Relaxed structures: Cu2HgSiTe4

In Cu2HgSiTe4, one Hg atom in 4 was replaced by In or Sb. All runs used one cell of 32 atoms, in which the atoms and the lattice relaxed.

In substituting for Hg in Cu2HgSiTe4 (I-42m), 1 in 4, relaxed in r2SCAN:
{"group": "I-4m2", "cell": {"a": 8.777, "c": 23.499}, "sites": [["Cu", "16j", 0.2491, 0.2507, 0.3745], ["Hg", "2b", 0, 0, 0.5], ["Hg", "2c", 0, 0.5, 0.25], ["Hg", "2d", 0, 0.5, 0.75], ["In", "2a", 0, 0, 0], ["Si", "4e", 0, 0, 0.2503], ["Si", "4f", 0, 0.5, 0.001], ["Te", "8i", 0, 0.2283, 0.1826], ["Te", "8i", 0, 0.229, 0.6822], ["Te", "8i", 0, 0.2706, 0.432], ["Te", "8i", 0, 0.2746, 0.9315]]}

In substituting for Hg in Cu2HgSiTe4 (I-42m), 1 in 4, relaxed in PBEsol:
{"group": "I-4m2", "cell": {"a": 8.692, "c": 23.349}, "sites": [["Cu", "16j", 0.249, 0.2507, 0.3745], ["Hg", "2b", 0, 0, 0.5], ["Hg", "2c", 0, 0.5, 0.25], ["Hg", "2d", 0, 0.5, 0.75], ["In", "2a", 0, 0, 0], ["Si", "4e", 0, 0, 0.2503], ["Si", "4f", 0, 0.5, 0.001], ["Te", "8i", 0, 0.2302, 0.182], ["Te", "8i", 0, 0.231, 0.6817], ["Te", "8i", 0, 0.2685, 0.4315], ["Te", "8i", 0, 0.2735, 0.9306]]}

Sb substituting for Hg in Cu2HgSiTe4 (I-42m), 1 in 4, spin-polarized, relaxed in r2SCAN:
{"group": "I-4m2", "cell": {"a": 8.848, "c": 23.285}, "sites": [["Cu", "16j", 0.2478, 0.25, 0.374], ["Hg", "2b", 0, 0, 0.5], ["Hg", "2c", 0, 0.5, 0.25], ["Hg", "2d", 0, 0.5, 0.75], ["Sb", "2a", 0, 0, 0], ["Si", "4e", 0, 0, 0.2498], ["Si", "4f", 0, 0.5, 0.0012], ["Te", "8i", 0, 0.2277, 0.6826], ["Te", "8i", 0, 0.2283, 0.1822], ["Te", "8i", 0, 0.2714, 0.4319], ["Te", "8i", 0, 0.2833, 0.9295]]}

Sb substituting for Hg in Cu2HgSiTe4 (I-42m), 1 in 4, spin-polarized, relaxed in PBEsol:
{"group": "I-4m2", "cell": {"a": 8.747, "c": 23.197}, "sites": [["Cu", "16j", 0.2475, 0.2501, 0.3739], ["Hg", "2b", 0, 0, 0.5], ["Hg", "2c", 0, 0.5, 0.25], ["Hg", "2d", 0, 0.5, 0.75], ["Sb", "2a", 0, 0, 0], ["Si", "4e", 0, 0, 0.2498], ["Si", "4f", 0, 0.5, 0.0014], ["Te", "8i", 0, 0.23, 0.682], ["Te", "8i", 0, 0.2305, 0.1817], ["Te", "8i", 0, 0.2692, 0.4312], ["Te", "8i", 0, 0.2828, 0.9283]]}
